Crystal record: RbPbBr2I (Amm2)

RbPbBr2I was modelled from CsPbBr2I (Amm2; itself made from CsPbBr3 by substitution) by replacing Cs by Rb.

Method
Structure relaxed by PBEsol in the program VASP. Also run on that structure: the hybrid HSE06@PBE (GPAW) and rSCAN (VASP). Relaxed separately: the machine-learned potential SevenNet-l3i5.

Computing times, on virtual CPUs of a shared server
Method | k-points | One run
PBEsol (VASP) | 4×3×3 | not given
rSCAN (VASP) | 4×3×3 | not given
HSE06@PBE (GPAW) | 2×2×2 | 88 s on 4 CPUs
SevenNet-l3i5 | n/a | under 1 s on 1 CPU
One run is the wall time to compute the 10-atom cell from scratch, at fixed geometry with those k-points, plus any analysis of its bands, orbitals and charges, which differs between methods.

A machine-learned potential finds that this structure, once disturbed, distorts and gains at least 41 meV per atom. Spin-orbit coupling is left out of the properties listed below, though the crystal holds I and Pb. The formation energy's elemental references include the Br2 molecule and the I2 molecule.

Structure
Orthorhombic, Amm2 (No. 38), with a = 6.038 Å, b = 11.688 Å, c = 12.286 Å
Br 4e (1/2, 0.2500, 0.4583), 2b (1/2, 0, 0.2454), 2a (0, 0, 0.4767)
I 2a (0, 0, 0.0495), 2b (1/2, 0, 0.7416)
Rb 4d (0, 0.2219, 0.2927)
Pb 2b (1/2, 0, 0.9983), 2b (1/2, 0, 0.4866)

Rb has 5 Br at 3.44 to 4.02 and 1 I at 3.96 Å.

Properties
Property | Method and value
Band gap (eV) | PBEsol gives 1.66, HSE06@PBE gives 2.27, rSCAN gives 2.06
Formation energy (eV/atom) | PBEsol gives −1.263, SevenNet-l3i5 gives −1.254
Volume per atom (Å³) | PBEsol gives 43.35, SevenNet-l3i5 gives 46.65
Harmonic-mean electron mass (m_e) | PBEsol gives 0.256
Harmonic-mean hole mass (m_e) | PBEsol gives 0.23

In PBEsol the gap is direct; the valence edge is mainly I p, Pb s and Br p; the conduction edge is mainly Pb p.

Stability
At 0 K, SevenNet-l3i5 finds it unstable, with imaginary vibration at the zone centre (down to 28i cm⁻¹).